Computed properties of W6PtNi (P4/mmm)

The starting structure is that of Fe3Ni (Pm-3m), with half of the Ni replaced by Pt and Fe replaced by W in one ordered arrangement.

Method
The geometry is from r2SCAN (VASP, 500 eV cutoff) under symmetry constraints. Single-point runs followed with all-electron LDA (FLEUR). Values from PBEsol (VASP) and the machine-learned potential MACE-MPA-0 follow a separate relaxation.

Computing times, on virtual CPUs of a shared AMD EPYC server
Method | k-points | One run
r2SCAN (VASP) | 9×9×5 | not given
r2SCAN (GPAW) | 9×9×5 | 3.5 min on 8 CPUs
PBEsol (VASP) | 9×9×5 | not given
LDA (FLEUR) | 9×9×5 | not given
rSCAN (VASP) | 9×9×5 | not given
mTASK (VASP) | 9×9×5 | not given
MACE-MPA-0 | n/a | under 1 s on 1 CPU
PBEsol+DMFT (w2dynamics) | 10×10×6 | not given
One run is the wall time to compute the 8-atom cell from scratch, at fixed geometry with those k-points, plus any analysis of its bands, orbitals and charges, which differs between methods. DMFT's k-points and times are for primitive cells, which can have fewer atoms, and one run covers its bands and all the iterations of its loop.

The properties listed below are for a state with no moment on Ni. The density of states is a broadened average over interpolated bands, and can be 20% or more from the value at the Fermi level itself.

Structure
The crystal is tetragonal (P4/mmm). Its primitive cell in fractional coordinates:
a, b, c = 3.942, 3.942, 7.8 Å; α, β, γ = 90°, 90°, 90°
Ni 0 0 0.5
W 0.5 0.5 0
W 0.5 0 0.2576
W 0 0.5 0.2576
W 0.5 0.5 0.5
W 0.5 0 0.7424
W 0 0.5 0.7424
Pt 0 0 0

Stability
At 0 K, MACE-MPA-0 finds no imaginary vibration in a supercell of 32 atoms. In r2SCAN it is unstable against its elements.

Properties
Method | Formation energy (eV/atom) | Volume per atom (Å³) | Bulk modulus (GPa) | Density of states at E_F (states/eV per atom)
r2SCAN | 0.134 | 15.15 | n/a | 0.73
PBEsol | 0.079 | 14.93 | n/a | 0.78
MACE-MPA-0 | 0.069 | 15.13 | 292 | n/a
LDA | n/a | n/a | n/a | 0.80

It has no band gap in r2SCAN, and the states at the Fermi level are mainly W d. The force field EAM has no result, as it relaxes the crystal to another structure. Dynamical mean-field theory (PBEsol+DMFT in w2dynamics; U = 8.5 eV and J = 0.93 eV on Ni d) describes the paramagnet at 600 K. Such results depend on U and J. The paramagnet is a Fermi liquid. It has a mass enhancement of 1.1 and no large unscreened d moment.